Mg3Y2Sc (P4/mmm)

The starting structure is a calculated one from the Alexandria database (agm003436568).

Method
VASP relaxed the cell in r2SCAN, with PBE PAW potentials (Mg, Sc_sv, Y_sv), a 450 eV cutoff, Gaussian smearing of 0.1 eV. That geometry also served for the hybrid HSE06 (VASP). A copy was also relaxed with PBEsol (VASP) and the machine-learned potential PET-OMAD-S.

Computing times, on virtual CPUs of a shared Intel Xeon server
Method | k-points | One run
r2SCAN (VASP) | 9×9×3 | 2.6 min on 1 CPU
PBEsol (VASP) | 9×9×3 | 56 s on 1 CPU
OFR2 (VASP) | 9×9×3 | 1.7 min on 1 CPU
mTASK (VASP) | 9×9×3 | 15 min on 1 CPU
HSE06 (VASP) | 10×10×4 | 10 min on 16 CPUs
PET-OMAD-S | n/a | under 1 s on 1 CPU
One run is the wall time to compute the 6-atom cell from scratch, at fixed geometry with those k-points, plus any analysis of its bands, orbitals and charges, which differs between methods. HSE06 (VASP) takes its exact exchange from every second k-point along each axis.

HSE06 tends to make a metal's bands too wide and its moments too large, so a GGA is often nearer to measurement. The density of states is a broadened average over interpolated bands, and can be 20% or more from the value at the Fermi level itself.

Structure
The crystal is tetragonal (P4/mmm). Its primitive cell in extended XYZ format, in Å:
6
Lattice="3.7344 0 0 0 3.7344 0 0 0 11.2764" pbc="T T T"
Mg 1.867 1.867 5.638
Mg 1.867 1.867 1.702
Mg 1.867 1.867 9.574
Sc 0 0 0
Y 0 0 3.689
Y 0 0 7.588

Properties
Property | r2SCAN | HSE06 | PBEsol | PET-OMAD-S
Formation energy (eV/atom) | −0.103 | n/a | −0.071 | −0.074
Volume per atom (Å³) | 26.21 | n/a | 25.25 | 25.22
Bulk modulus (GPa) | n/a | n/a | 46 | 43
Density of states at E_F (states/eV per atom) | 1.12 | 0.84 | 1.27 | n/a
Shear modulus (GPa) | n/a | n/a | 22 | 22
Highest phonon at Γ (cm⁻¹) | n/a | n/a | 245 | 238

It has no band gap in r2SCAN, and the states at the Fermi level are mainly Y d and Sc d. It has none in HSE06 either.

Stability
At 0 K, PBEsol finds no imaginary vibration at the zone centre.